Relaxed structures: GeSb2Se2Te2

Biaxial strain was applied to a sheet of GeSb2Se2Te2 in its plane. Positive strain is tensile. Only the atoms relaxed in the strained cells.

A sheet of GeSb2Se2Te2, relaxed in rev-vdW-DF2 (VASP):
7
Lattice="-4.1087 0 0 2.0544 -3.5582 0 0 0 23.719" pbc="T T F"
Te 0 0 6.457
Sb -2.054 -1.186 8.263
Te 0 -2.372 10.352
Sb 0 0 12.426
Se -2.054 -1.186 13.972
Ge 0 -2.372 16.065
Se 0 0 17.284

A sheet of GeSb2Se2Te2, +1.2% biaxial strain in its plane, relaxed in rev-vdW-DF2 (VASP):
7
Lattice="-4.1574 0 0 2.0787 -3.6004 0 0 0 23.719" pbc="T T F"
Te 0 0 6.514
Sb -2.079 -1.2 8.301
Te 0 -2.4 10.368
Sb 0 0 12.424
Se -2.079 -1.2 13.943
Ge 0 -2.4 16.037
Se 0 0 17.232

A sheet of GeSb2Se2Te2, +2.4% biaxial strain in its plane, relaxed in rev-vdW-DF2 (VASP):
7
Lattice="-4.2067 0 0 2.1033 -3.6431 0 0 0 23.719" pbc="T T F"
Te 0 0 6.579
Sb -2.103 -1.214 8.345
Te 0 -2.429 10.389
Sb 0 0 12.426
Se -2.103 -1.214 13.916
Ge 0 -2.429 15.996
Se 0 0 17.168

A sheet of GeSb2Se2Te2, +3.6% biaxial strain in its plane, relaxed in rev-vdW-DF2 (VASP):
7
Lattice="-4.256 0 0 2.128 -3.6858 0 0 0 23.719" pbc="T T F"
Te 0 0 6.639
Sb -2.128 -1.229 8.385
Te 0 -2.457 10.407
Sb 0 0 12.426
Se -2.128 -1.229 13.888
Ge 0 -2.457 15.964
Se 0 0 17.11
